Relaxed structures: Sr3MnFeO7

In Sr3MnFeO7, one O atom in 28 (next to 1 Fe and 1 Mn) was replaced by N or F. All runs used one cell of 48 atoms, in which the atoms and the lattice relaxed.

Sr3MnFeO7 (I4mm), spin-polarized, relaxed in HSE06:
{"group": "I4mm", "cell": {"a": 3.83, "c": 19.935}, "sites": [["Fe", "2a", 0, 0, 0.2213], ["Mn", "2a", 0, 0, 0.4146], ["O", "2a", 0, 0, 0.1256], ["O", "2a", 0, 0, 0.3165], ["O", "2a", 0, 0, 0.5084], ["O", "4b", 0, 0.5, 0.2211], ["O", "4b", 0, 0.5, 0.4126], ["Sr", "2a", 0, 0, 0.6345], ["Sr", "2a", 0, 0, 0.8176], ["Sr", "2a", 0, 0, 0.9995]]}

N substituting for O (next to 1 Fe and 1 Mn) in Sr3MnFeO7 (I4mm), 1 in 28, spin-polarized, relaxed in r2SCAN:
48
Lattice="0 -7.6464 0.0003 7.6464 0 -0.0003 -1.912 -1.912 10.0005" pbc="T T T"
Sr 7.644 -7.645 0
Sr 3.825 -3.825 0
Mn 1.912 -5.735 1.709
Mn 5.735 -5.735 1.692
Mn 1.912 -1.911 1.699
Mn 5.735 -1.911 1.709
O 1.913 -7.649 1.758
O 5.734 -7.643 1.76
O -0.003 -5.738 1.752
O 3.827 -5.736 1.76
O 1.915 -3.821 1.759
O 5.732 -3.827 1.752
O 0.002 -1.909 1.759
O 3.821 -1.91 1.757
Sr 0.017 -7.663 3.655
Sr 3.807 -7.663 3.655
O 1.908 -5.736 3.671
N 5.736 -5.734 3.73
Sr 0.017 -3.806 3.651
Sr 3.807 -3.807 3.655
O 1.912 -1.911 3.698
O 5.734 -1.915 3.671
Fe 5.735 -5.735 5.46
O 1.911 -7.651 5.581
O 5.735 -7.665 5.575
O 0.018 -5.735 5.578
Fe 1.911 -5.735 5.58
O 3.804 -5.734 5.575
O 1.911 -3.819 5.579
O 5.735 -3.805 5.577
O 0.004 -1.912 5.579
Fe 1.911 -1.912 5.598
O 3.818 -1.913 5.581
Fe 5.735 -1.912 5.579
Sr -0.034 -7.614 7.311
Sr 3.856 -7.614 7.308
Sr -0.033 -3.856 7.309
Sr 3.856 -3.857 7.311
O 1.911 -5.733 7.49
O 5.735 -5.735 7.521
O 1.909 -1.914 7.472
O 5.737 -1.912 7.49
O 0.007 -7.65 9.832
O 3.815 -7.654 9.811
O 0.003 -3.82 9.833
O 3.82 -3.817 9.832
Sr 1.914 -9.556 9.994
Sr 5.733 -5.736 9.989

N substituting for O (next to 1 Fe and 1 Mn) in Sr3MnFeO7 (I4mm), 1 in 28, spin-polarized, relaxed in PBEsol:
48
Lattice="0 -7.5988 0.0004 7.5988 0 -0.0004 -1.9003 -1.9003 9.907" pbc="T T T"
Sr 3.8 -3.8 0
Sr 0 0.001 0
O 1.9 -7.6 1.745
O -0.005 -5.702 1.75
Mn 1.901 -5.699 1.689
Mn 5.701 -5.698 1.673
O 1.902 -3.798 1.743
O 5.697 -3.805 1.749
O 0.002 -1.897 1.743
Mn 1.9 -1.899 1.676
O 3.798 -1.899 1.745
Mn 5.7 -1.899 1.688
O 5.698 -7.594 1.751
O 3.804 -5.7 1.751
Sr 0.026 -7.625 3.627
Sr 3.773 -7.625 3.626
O 1.899 -5.699 3.639
Sr 0.026 -3.773 3.624
Sr 3.773 -3.773 3.626
O 5.699 -1.9 3.639
N 5.698 -5.7 3.688
O 1.899 -1.9 3.655
Fe 5.699 -5.699 5.4
O 1.899 -7.598 5.528
O 5.699 -7.614 5.528
O 0.012 -5.7 5.523
Fe 1.899 -5.699 5.531
O 3.784 -5.699 5.528
O 1.899 -3.801 5.528
O 5.698 -3.787 5.523
O -0.001 -1.9 5.528
O 3.8 -1.901 5.528
Fe 5.699 -1.9 5.531
Fe 1.899 -1.9 5.555
Sr -0.03 -7.57 7.233
Sr 3.828 -7.57 7.23
Sr -0.03 -3.829 7.231
Sr 3.829 -3.829 7.233
O 1.896 -5.699 7.425
O 5.701 -5.697 7.439
O 1.899 -1.9 7.419
O 5.699 -1.903 7.424
O 0.002 -7.602 9.731
O 3.796 -7.602 9.714
O 0.002 -3.797 9.725
O 3.796 -3.797 9.731
Sr 5.698 -5.7 9.894
Sr 1.9 -1.899 9.904

N substituting for O (next to 1 Fe and 1 Mn) in Sr3MnFeO7 (I4mm), 1 in 28, spin-polarized, relaxed in HSE06:
48
Lattice="0.0001 -7.6325 0.0004 7.6325 -0.0001 -0.0004 -1.9086 -1.9086 10.0077" pbc="T T T"
Sr 3.815 -3.815 0.001
Sr 0.001 -0.001 0.001
O -0.007 -5.728 1.747
Mn 1.909 -5.725 1.72
Mn 5.724 -5.725 1.685
O 5.72 -3.823 1.747
Mn 1.909 -1.907 1.708
Mn 5.724 -1.907 1.719
O 1.911 -7.637 1.755
O 5.722 -7.626 1.753
O 3.823 -5.727 1.753
O 1.912 -3.811 1.754
O 0.005 -1.904 1.754
O 3.811 -1.905 1.755
O 1.906 -5.724 3.643
O 5.725 -1.911 3.643
Sr 0.013 -7.646 3.662
Sr 3.803 -7.646 3.661
N 5.725 -5.724 3.741
Sr 0.013 -3.803 3.657
Sr 3.803 -3.803 3.662
O 1.908 -1.909 3.7
Fe 5.724 -5.725 5.446
O 1.908 -7.644 5.588
O 5.725 -7.626 5.572
O -0.008 -5.724 5.573
Fe 1.907 -5.724 5.587
O 3.823 -5.724 5.572
O 1.907 -3.805 5.586
O 5.725 -3.824 5.573
O 0.011 -1.909 5.586
Fe 1.908 -1.909 5.605
O 3.805 -1.909 5.587
Fe 5.725 -1.909 5.586
Sr -0.048 -7.585 7.317
Sr 3.864 -7.585 7.31
Sr -0.048 -3.864 7.311
Sr 3.864 -3.864 7.317
O 1.907 -5.723 7.508
O 5.725 -5.724 7.546
O 1.906 -1.91 7.463
O 5.726 -1.91 7.508
O 3.808 -7.641 9.836
O 0.008 -7.639 9.854
O 0.005 -3.811 9.862
O 3.81 -3.809 9.854
Sr 5.725 -5.724 9.997
Sr 1.907 -1.909 9.999

F substituting for O (next to 1 Fe and 1 Mn) in Sr3MnFeO7 (I4mm), 1 in 28, spin-polarized, relaxed in r2SCAN:
48
Lattice="-0.0001 -7.6538 -0.0004 7.6538 0.0001 0.0004 -1.9129 -1.9129 10.0756" pbc="T T T"
Sr 0.022 -3.804 0.033
Sr 3.803 -3.803 -0.001
Sr 0.024 -0.023 -0.001
Sr 3.805 -0.022 0.008
Mn 5.739 -5.742 1.596
Mn 1.915 -5.742 1.707
Mn 1.915 -1.912 1.737
Mn 5.739 -1.912 1.707
O 1.912 -7.648 1.768
O 5.742 -7.642 1.774
O -0.011 -5.745 1.77
O 3.838 -5.739 1.774
O 1.92 -3.832 1.769
O 5.736 -3.838 1.77
O -0.005 -1.907 1.769
O 3.833 -1.915 1.768
F 5.742 -5.738 3.607
Sr 0.021 -7.675 3.675
Sr 3.806 -7.675 3.676
O 1.912 -5.74 3.722
Sr 0.022 -3.805 3.679
Sr 3.806 -3.806 3.676
O 1.914 -1.913 3.66
O 5.741 -1.915 3.723
O 1.913 -7.619 5.609
O 5.741 -7.637 5.604
O -0.017 -5.741 5.607
Fe 1.913 -5.74 5.605
O 3.844 -5.74 5.604
O 1.914 -3.862 5.61
O 5.74 -3.843 5.607
O -0.035 -1.913 5.61
Fe 1.913 -1.914 5.633
O 3.862 -1.914 5.609
Fe 5.741 -1.914 5.605
Fe 5.741 -5.74 5.79
Sr 0.014 -7.668 7.373
Sr 3.813 -7.668 7.358
Sr 0.014 -3.813 7.373
Sr 3.813 -3.813 7.373
O 1.914 -5.74 7.52
O 5.741 -1.913 7.52
O 1.914 -1.913 7.595
O 5.738 -5.742 7.681
O 0.006 -7.657 9.905
O 3.822 -7.659 9.863
O 0.005 -3.822 9.889
O 3.824 -3.821 9.906

F substituting for O (next to 1 Fe and 1 Mn) in Sr3MnFeO7 (I4mm), 1 in 28, spin-polarized, relaxed in PBEsol:
48
Lattice="-0.0002 -7.5981 -0.0004 7.5981 0.0002 0.0004 -1.8991 -1.8991 9.9617" pbc="T T T"
Sr 0.021 -3.778 0.028
Sr 3.779 -0.02 0.005
Mn 5.697 -5.7 1.569
O 1.899 -7.596 1.747
Mn 1.901 -5.7 1.688
Mn 1.901 -1.898 1.703
O 3.801 -1.9 1.747
Mn 5.697 -1.898 1.688
O 5.699 -7.582 1.763
O -0.016 -5.7 1.757
O 3.815 -5.698 1.763
O 1.902 -3.801 1.75
O 5.697 -3.815 1.757
O -0.002 -1.896 1.75
Sr 0.026 -7.623 3.64
Sr 3.773 -7.624 3.639
F 5.701 -5.695 3.617
Sr 0.026 -3.773 3.643
Sr 3.774 -3.773 3.64
O 1.901 -1.898 3.649
O 1.897 -5.7 3.67
O 5.697 -1.902 3.67
O 1.898 -7.598 5.547
O 1.9 -3.799 5.546
O 0 -1.899 5.546
O 3.799 -1.9 5.548
O 5.699 -7.572 5.553
O -0.025 -5.698 5.557
Fe 1.899 -5.697 5.551
O 3.824 -5.697 5.553
O 5.699 -3.824 5.558
Fe 1.899 -1.9 5.561
Fe 5.7 -1.9 5.551
Fe 5.699 -5.697 5.718
Sr 0.018 -7.616 7.278
Sr 3.781 -7.616 7.258
Sr 0.019 -3.78 7.274
Sr 3.781 -3.78 7.278
O 1.9 -5.697 7.457
O 1.898 -1.901 7.48
O 5.7 -1.899 7.457
O 5.697 -5.699 7.555
O 3.794 -7.603 9.731
O 0.006 -7.599 9.778
O 0.002 -3.796 9.768
O 3.798 -3.793 9.779
Sr 1.879 -5.677 9.959
Sr -1.879 -1.92 9.959
